Computed properties of LiBaTiNbO6 (F-43m)

This crystal was built from NaBaTiNbO6 (F-43m) by replacing Na by Li.

VASP relaxed the cell in r2SCAN, with PBE PAW potentials (Li_sv, O, Ti_sv, Nb_sv, Ba_sv_GW), a 520 eV cutoff, Gaussian smearing of 0.02 eV. That geometry also served for the hybrid HSE06 (Quantum ESPRESSO). A copy was also relaxed with PBEsol (VASP).

Computing times, on virtual CPUs of a shared AMD EPYC server
Method | k-points | One run
r2SCAN (VASP) | 6×6×6 | not given
PBEsol (VASP) | 6×6×6 | not given
HSE06 (Quantum ESPRESSO) | 3×3×3 | 4.7 min on 12 CPUs
One run is the wall time to compute the 10-atom cell from scratch, at fixed geometry with those k-points, plus any analysis of its bands, orbitals and charges, which differs between methods.

A machine-learned potential finds that this structure, once disturbed, distorts and gains at least 81 meV per atom.

The crystal is cubic (F-43m). Its primitive cell in extended XYZ format, in Å:
10
Lattice="0 3.9638 3.9638 3.9638 0 3.9638 3.9638 3.9638 0" pbc="T T T"
O 3.973 5.946 5.946
O 7.919 5.946 5.946
O 5.946 3.973 5.946
O 5.946 7.919 5.946
O 5.946 5.946 7.919
O 5.946 5.946 3.973
Li 0 0 0
Ti 5.946 5.946 5.946
Nb 1.982 1.982 1.982
Ba 3.964 3.964 3.964

Ti has 6 O at 1.97 Å; Nb has 6 O at 1.99 Å.

Property | r2SCAN | HSE06 | PBEsol
Band gap (eV) | 2.09 | 3.05 | 1.67
Formation energy (eV/atom) | −3.055 | n/a | −2.884
Volume per atom (Å³) | 12.46 | n/a | 12.29
Harmonic-mean electron mass (m_e) | 0.520 | n/a | 0.470
Highest TO phonon at Γ (cm⁻¹) | n/a | n/a | 849

In r2SCAN the gap is direct; the valence edge is mainly O p; the conduction edge is mainly Ti d and Nb d. mBJ in the program VASP has no result, as it failed a test of convergence.

At 0 K, PBEsol finds it unstable, with imaginary vibration at the zone centre (down to 211i cm⁻¹).